Relaxed structures: CuIn3As2Se2

In CuIn3As2Se2, every In atom was replaced by Al or Tl. Each began in the structure of CuIn3As2Se2, and the atoms and the lattice relaxed within its symmetry.

CuIn3As2Se2 (P-4m2), relaxed in r2SCAN:
{"group": "P-4m2", "cell": {"a": 4.246, "c": 11.783}, "sites": [["As", "2g", 0, 0.5, 0.368], ["Cu", "1a", 0, 0, 0], ["In", "1d", 0, 0, 0.5], ["In", "2f", 0.5, 0.5, 0.237], ["Se", "2g", 0, 0.5, 0.8968]]}

CuIn3As2Se2 (P-4m2), relaxed in HSE06:
{"group": "P-4m2", "cell": {"a": 4.244, "c": 11.831}, "sites": [["As", "2g", 0, 0.5, 0.369], ["Cu", "1a", 0, 0, 0], ["In", "1d", 0, 0, 0.5], ["In", "2f", 0.5, 0.5, 0.2385], ["Se", "2g", 0, 0.5, 0.893]]}

CuAl3As2Se2 (P-4m2), relaxed in PBEsol:
{"group": "P-4m2", "cell": {"a": 3.968, "c": 11.209}, "sites": [["Al", "1d", 0, 0, 0.5], ["Al", "2f", 0.5, 0.5, 0.2454], ["As", "2g", 0, 0.5, 0.372], ["Cu", "1a", 0, 0, 0], ["Se", "2g", 0, 0.5, 0.8811]]}

CuTl3As2Se2 (P-4m2), relaxed in PBEsol:
{"group": "P-4m2", "cell": {"a": 4.314, "c": 11.9}, "sites": [["As", "2g", 0, 0.5, 0.366], ["Cu", "1a", 0, 0, 0], ["Se", "2g", 0, 0.5, 0.9072], ["Tl", "1d", 0, 0, 0.5], ["Tl", "2f", 0.5, 0.5, 0.2327]]}

CuTl3As2Se2 (P-4m2), relaxed in HSE06:
{"group": "P-4m2", "cell": {"a": 4.33, "c": 12.002}, "sites": [["As", "2g", 0, 0.5, 0.3674], ["Cu", "1a", 0, 0, 0], ["Se", "2g", 0, 0.5, 0.9], ["Tl", "1d", 0, 0, 0.5], ["Tl", "2f", 0.5, 0.5, 0.2354]]}

CuTl3As2Se2 (P-4m2), held on the lattice of CuIn3As2Se2, relaxed in r2SCAN:
{"group": "P-4m2", "cell": {"a": 4.246, "c": 11.782}, "sites": [["As", "2g", 0, 0.5, 0.3663], ["Cu", "1a", 0, 0, 0], ["Se", "2g", 0, 0.5, 0.9056], ["Tl", "1d", 0, 0, 0.5], ["Tl", "2f", 0.5, 0.5, 0.2334]]}

CuTl3As2Se2 (P-4m2), held on the lattice of CuIn3As2Se2, relaxed in PBEsol:
{"group": "P-4m2", "cell": {"a": 4.225, "c": 11.705}, "sites": [["As", "2g", 0, 0.5, 0.3659], ["Cu", "1a", 0, 0, 0], ["Se", "2g", 0, 0.5, 0.9074], ["Tl", "1d", 0, 0, 0.5], ["Tl", "2f", 0.5, 0.5, 0.2325]]}

CuTl3As2Se2 (P-4m2), held on the lattice of CuIn3As2Se2, relaxed in HSE06:
{"group": "P-4m2", "cell": {"a": 4.245, "c": 11.829}, "sites": [["As", "2g", 0, 0.5, 0.3671], ["Cu", "1a", 0, 0, 0], ["Se", "2g", 0, 0.5, 0.9012], ["Tl", "1d", 0, 0, 0.5], ["Tl", "2f", 0.5, 0.5, 0.2347]]}
